RbVMnO6 (Imma)

The starting structure is that of CsW2O6 (Fd-3m), with Cs replaced by Rb and W replaced by equal parts of V and Mn in one ordered arrangement.

How was it computed?
LDA: plane-wave DFT, gave the structure
SevenNet-0: machine-learned potential, relaxed for itself

Computing times, on virtual CPUs of a shared Intel Xeon (Granite Rapids) server
Method | k-points | One run
LDA | 7×7×7 | 1.8 min on 8 CPUs
r2SCAN | 7×7×7 | 3 min on 6 CPUs
SevenNet-0 | n/a | under 1 s on 1 CPU
One run is the wall time to compute the 18-atom cell from scratch, at fixed geometry with those k-points, plus any analysis of its bands, orbitals and charges, which differs between methods.

A machine-learned potential finds that this structure, once disturbed, distorts and gains at least 16 meV per atom. LDA often misses the gap of magnetic compounds like this one. The formation energy's elemental references include antiferromagnetic fcc Mn. Bulk RbVMnO6 was computed with parallel spins. At its relaxed geometry under LDA, one antiparallel start ends about 60 meV per magnetic atom higher, and no other order was tried. The k-mesh alone can make changes of about 3% in the density of states, so its trend here is hardly resolved.

What does the calculation predict?
Formation energy (eV/atom): LDA gives −1.985
Spin moment per atom (μB): LDA gives 0.11
Volume per atom (Å³): LDA gives 12.37, SevenNet-0 gives 14.08
Bulk modulus (GPa): SevenNet-0 gives 70

It has no band gap in LDA, and the states at the Fermi level are mainly O p and Mn d.

What is known of its stability?
At 0 K, LDA finds it unstable, with imaginary vibration at the zone centre (down to 466i cm⁻¹).

Where are the atoms?
{"space_group": "Imma (No. 74)", "abc_angstrom": [6.719, 6.891, 9.619], "angles": [90, 90, 90], "sites": [["O", "16j", 0.3096, 0.0684, 0.1257], ["O", "4e", 0, 0.25, 0.1907], ["O", "4e", 0, 0.25, 0.5628], ["V", "4b", 0, 0, 0.5], ["Mn", "4c", 0.25, 0.25, 0.25], ["Rb", "4e", 0, 0.75, 0.1218]]}